Relaxed structures: BaCuSi2O6

One point defect at a time was put into BaCuSi2O6: Si vacancy; Cu-on-Si antisite; H interstitial. The perfect cell has 40 atoms. Its lattice was held, and the atoms relaxed.

BaCuSi2O6 (I4/mmm), spin-polarized, relaxed in r2SCAN:
{"group": "I4/mmm", "cell": {"a": 7.116, "c": 10.971}, "sites": [["Ba", "4d", 0, 0.5, 0.25], ["Cu", "4e", 0, 0, 0.3762], ["O", "8i", 0, 0.265, 0], ["O", "16m", 0.1916, 0.1916, 0.3743], ["Si", "8h", 0.2264, 0.2264, 0]]}

BaCuSi2O6 (I4/mmm), spin-polarized, relaxed in PBEsol:
{"group": "I4/mmm", "cell": {"a": 7.105, "c": 10.907}, "sites": [["Ba", "4d", 0, 0.5, 0.25], ["Cu", "4e", 0, 0, 0.3765], ["O", "8i", 0, 0.2672, 0], ["O", "16m", 0.1913, 0.1913, 0.3721], ["Si", "8h", 0.2276, 0.2276, 0]]}

BaCuSi2O6 (I4/mmm), spin-polarized, relaxed in r2SCAN+D4:
{"group": "I4/mmm", "cell": {"a": 7.104, "c": 10.893}, "sites": [["Ba", "4d", 0, 0.5, 0.25], ["Cu", "4e", 0, 0, 0.375], ["O", "8i", 0, 0.2653, 0], ["O", "16m", 0.1915, 0.1915, 0.3735], ["Si", "8h", 0.2266, 0.2266, 0]]}

A neutral Si vacancy in BaCuSi2O6 (I4/mmm), 40-atom cell, spin-polarized, relaxed in r2SCAN:
{"group": "Amm2", "cell": {"a": 10.971, "b": 10.064, "c": 10.064}, "sites": [["Ba", "8f", 0.223, 0.2322, 0.2498], ["Cu", "4c", 0.1415, 0, 0.5117], ["Cu", "4c", 0.3803, 0, 0.9836], ["O", "4c", 0.1209, 0, 0.7], ["O", "4c", 0.211, 0, 0.3557], ["O", "4c", 0.3766, 0, 0.7997], ["O", "4c", 0.3773, 0, 0.1677], ["O", "4d", 0, 0.131, 0.8881], ["O", "4d", 0, 0.1658, 0.1594], ["O", "4e", 0.5, 0.1313, 0.6157], ["O", "4e", 0.5, 0.133, 0.3518], ["O", "8f", 0.1271, 0.1818, 0.5], ["O", "8f", 0.3766, 0.1843, 0.9849], ["Si", "2a", 0, 0, 0.7917], ["Si", "2b", 0.5, 0, 0.259], ["Si", "2b", 0.5, 0, 0.7111], ["Si", "4d", 0, 0.2332, 0.0177], ["Si", "4e", 0.5, 0.2265, 0.4848]]}

A neutral Si vacancy in BaCuSi2O6 (I4/mmm), 40-atom cell, spin-polarized, relaxed in PBEsol:
{"group": "Amm2", "cell": {"a": 10.907, "b": 10.048, "c": 10.048}, "sites": [["Ba", "8f", 0.2214, 0.2315, 0.249], ["Cu", "4c", 0.1415, 0, 0.5085], ["Cu", "4c", 0.3799, 0, 0.9864], ["O", "4c", 0.1228, 0, 0.6968], ["O", "4c", 0.2072, 0, 0.3491], ["O", "4c", 0.3745, 0, 0.8028], ["O", "4c", 0.375, 0, 0.1705], ["O", "4d", 0, 0.1316, 0.8852], ["O", "4d", 0, 0.1666, 0.1588], ["O", "4e", 0.5, 0.1321, 0.6192], ["O", "4e", 0.5, 0.134, 0.3538], ["O", "8f", 0.1293, 0.182, 0.4978], ["O", "8f", 0.3744, 0.1839, 0.9879], ["Si", "2a", 0, 0, 0.788], ["Si", "2b", 0.5, 0, 0.2614], ["Si", "2b", 0.5, 0, 0.7149], ["Si", "4d", 0, 0.234, 0.016], ["Si", "4e", 0.5, 0.2277, 0.4876]]}

A neutral Si vacancy in BaCuSi2O6 (I4/mmm), 40-atom cell, spin-polarized, relaxed in r2SCAN+D4:
{"group": "Amm2", "cell": {"a": 10.893, "b": 10.047, "c": 10.047}, "sites": [["Ba", "8f", 0.2243, 0.2321, 0.2499], ["Cu", "4c", 0.1428, 0, 0.5127], ["Cu", "4c", 0.3791, 0, 0.9829], ["O", "4c", 0.1217, 0, 0.7006], ["O", "4c", 0.2132, 0, 0.357], ["O", "4c", 0.3757, 0, 0.7989], ["O", "4c", 0.3765, 0, 0.167], ["O", "4d", 0, 0.1311, 0.8885], ["O", "4d", 0, 0.1653, 0.16], ["O", "4e", 0.5, 0.1315, 0.6152], ["O", "4e", 0.5, 0.1334, 0.3508], ["O", "8f", 0.1279, 0.1818, 0.5006], ["O", "8f", 0.3756, 0.1845, 0.9843], ["Si", "2a", 0, 0, 0.7922], ["Si", "2b", 0.5, 0, 0.2583], ["Si", "2b", 0.5, 0, 0.7105], ["Si", "4d", 0, 0.2331, 0.0182], ["Si", "4e", 0.5, 0.2267, 0.4842]]}

A neutral Cu-on-Si antisite in BaCuSi2O6 (I4/mmm), 40-atom cell, spin-polarized, relaxed in r2SCAN:
{"group": "Amm2", "cell": {"a": 10.971, "b": 10.064, "c": 10.064}, "sites": [["Ba", "8f", 0.249, 0.2441, 0.2471], ["Cu", "2a", 0, 0, 0.2564], ["Cu", "4c", 0.1287, 0, 0.5032], ["Cu", "4c", 0.3765, 0, 0.9889], ["O", "4c", 0.1213, 0, 0.6938], ["O", "4c", 0.1591, 0, 0.3269], ["O", "4c", 0.3742, 0, 0.7983], ["O", "4c", 0.3751, 0, 0.1796], ["O", "4d", 0, 0.1283, 0.8862], ["O", "4d", 0, 0.166, 0.1584], ["O", "4e", 0.5, 0.1322, 0.6222], ["O", "4e", 0.5, 0.1324, 0.3572], ["O", "8f", 0.1259, 0.1825, 0.4984], ["O", "8f", 0.3741, 0.1918, 0.9899], ["Si", "2a", 0, 0, 0.7859], ["Si", "2b", 0.5, 0, 0.2631], ["Si", "2b", 0.5, 0, 0.7163], ["Si", "4d", 0, 0.2316, 0.0134], ["Si", "4e", 0.5, 0.2261, 0.4903]]}

A neutral Cu-on-Si antisite in BaCuSi2O6 (I4/mmm), 40-atom cell, spin-polarized, relaxed in PBEsol (doubtful):
{"group": "Amm2", "cell": {"a": 10.907, "b": 10.048, "c": 10.048}, "sites": [["Ba", "8f", 0.2395, 0.2424, 0.2484], ["Cu", "2a", 0, 0, 0.2566], ["Cu", "4c", 0.1303, 0, 0.5031], ["Cu", "4c", 0.3778, 0, 0.9889], ["O", "4c", 0.1238, 0, 0.6948], ["O", "4c", 0.1584, 0, 0.325], ["O", "4c", 0.373, 0, 0.8009], ["O", "4c", 0.3735, 0, 0.1773], ["O", "4d", 0, 0.1292, 0.8851], ["O", "4d", 0, 0.1678, 0.1595], ["O", "4e", 0.5, 0.1328, 0.6226], ["O", "4e", 0.5, 0.1332, 0.3564], ["O", "8f", 0.129, 0.1845, 0.4983], ["O", "8f", 0.3729, 0.189, 0.9898], ["Si", "2a", 0, 0, 0.7849], ["Si", "2b", 0.5, 0, 0.2619], ["Si", "2b", 0.5, 0, 0.7175], ["Si", "4d", 0, 0.2328, 0.013], ["Si", "4e", 0.5, 0.2275, 0.4902]]}

A neutral Cu-on-Si antisite in BaCuSi2O6 (I4/mmm), 40-atom cell, spin-polarized, relaxed in r2SCAN+D4:
{"group": "Amm2", "cell": {"a": 10.893, "b": 10.047, "c": 10.047}, "sites": [["Ba", "8f", 0.2485, 0.2443, 0.247], ["Cu", "2a", 0, 0, 0.2567], ["Cu", "4c", 0.1298, 0, 0.5034], ["Cu", "4c", 0.3755, 0, 0.9888], ["O", "4c", 0.1222, 0, 0.6939], ["O", "4c", 0.1601, 0, 0.3269], ["O", "4c", 0.3734, 0, 0.7984], ["O", "4c", 0.3743, 0, 0.1792], ["O", "4d", 0, 0.1284, 0.8863], ["O", "4d", 0, 0.1663, 0.1588], ["O", "4e", 0.5, 0.1324, 0.6223], ["O", "4e", 0.5, 0.1326, 0.3569], ["O", "8f", 0.1269, 0.1826, 0.4984], ["O", "8f", 0.3733, 0.1916, 0.9898], ["Si", "2a", 0, 0, 0.7859], ["Si", "2b", 0.5, 0, 0.2628], ["Si", "2b", 0.5, 0, 0.7164], ["Si", "4d", 0, 0.2317, 0.0135], ["Si", "4e", 0.5, 0.2263, 0.4902]]}

A neutral H interstitial in BaCuSi2O6 (I4/mmm), 40-atom cell, spin-polarized, relaxed in r2SCAN:
{"group": "P4mm", "cell": {"a": 7.116, "c": 10.971}, "sites": [["Ba", "2c", 0, 0.5, 0.2469], ["Ba", "2c", 0, 0.5, 0.7502], ["Cu", "1a", 0, 0, 0.3619], ["Cu", "1a", 0, 0, 0.6225], ["Cu", "1b", 0.5, 0.5, 0.1217], ["Cu", "1b", 0.5, 0.5, 0.8744], ["H", "1a", 0, 0, 0.2127], ["O", "4d", 0.1909, 0.1909, 0.6251], ["O", "4d", 0.1923, 0.1923, 0.374], ["O", "4d", 0.3083, 0.3083, 0.1237], ["O", "4d", 0.3087, 0.3087, 0.8725], ["O", "4e", 0, 0.2658, 0.9967], ["O", "4f", 0.2352, 0.5, 0.5002], ["Si", "4d", 0.2262, 0.2262, 0.998], ["Si", "4d", 0.2736, 0.2736, 0.5]]}

A neutral H interstitial in BaCuSi2O6 (I4/mmm), 40-atom cell, spin-polarized, relaxed in PBEsol:
{"group": "P4mm", "cell": {"a": 7.105, "c": 10.907}, "sites": [["Ba", "2c", 0, 0.5, 0.2469], ["Ba", "2c", 0, 0.5, 0.7503], ["Cu", "1a", 0, 0, 0.3612], ["Cu", "1a", 0, 0, 0.6219], ["Cu", "1b", 0.5, 0.5, 0.1215], ["Cu", "1b", 0.5, 0.5, 0.8748], ["H", "1a", 0, 0, 0.2111], ["O", "4d", 0.1905, 0.1905, 0.6273], ["O", "4d", 0.1925, 0.1925, 0.3716], ["O", "4d", 0.3086, 0.3086, 0.126], ["O", "4d", 0.3089, 0.3089, 0.8704], ["O", "4e", 0, 0.2682, 0.9966], ["O", "4f", 0.2329, 0.5, 0.5006], ["Si", "4d", 0.2273, 0.2273, 0.9981], ["Si", "4d", 0.2726, 0.2726, 0.5001]]}

A neutral H interstitial in BaCuSi2O6 (I4/mmm), 40-atom cell, spin-polarized, relaxed in r2SCAN+D4:
{"group": "P4mm", "cell": {"a": 7.104, "c": 10.893}, "sites": [["Ba", "2c", 0, 0.5, 0.247], ["Ba", "2c", 0, 0.5, 0.7503], ["Cu", "1a", 0, 0, 0.3608], ["Cu", "1a", 0, 0, 0.6238], ["Cu", "1b", 0.5, 0.5, 0.1229], ["Cu", "1b", 0.5, 0.5, 0.8732], ["H", "1a", 0, 0, 0.2104], ["O", "4d", 0.1909, 0.1909, 0.626], ["O", "4d", 0.1921, 0.1921, 0.3732], ["O", "4d", 0.3084, 0.3084, 0.1246], ["O", "4d", 0.3088, 0.3088, 0.8717], ["O", "4e", 0, 0.2662, 0.9967], ["O", "4f", 0.2348, 0.5, 0.5002], ["Si", "4d", 0.2264, 0.2264, 0.9981], ["Si", "4d", 0.2735, 0.2735, 0.5001]]}
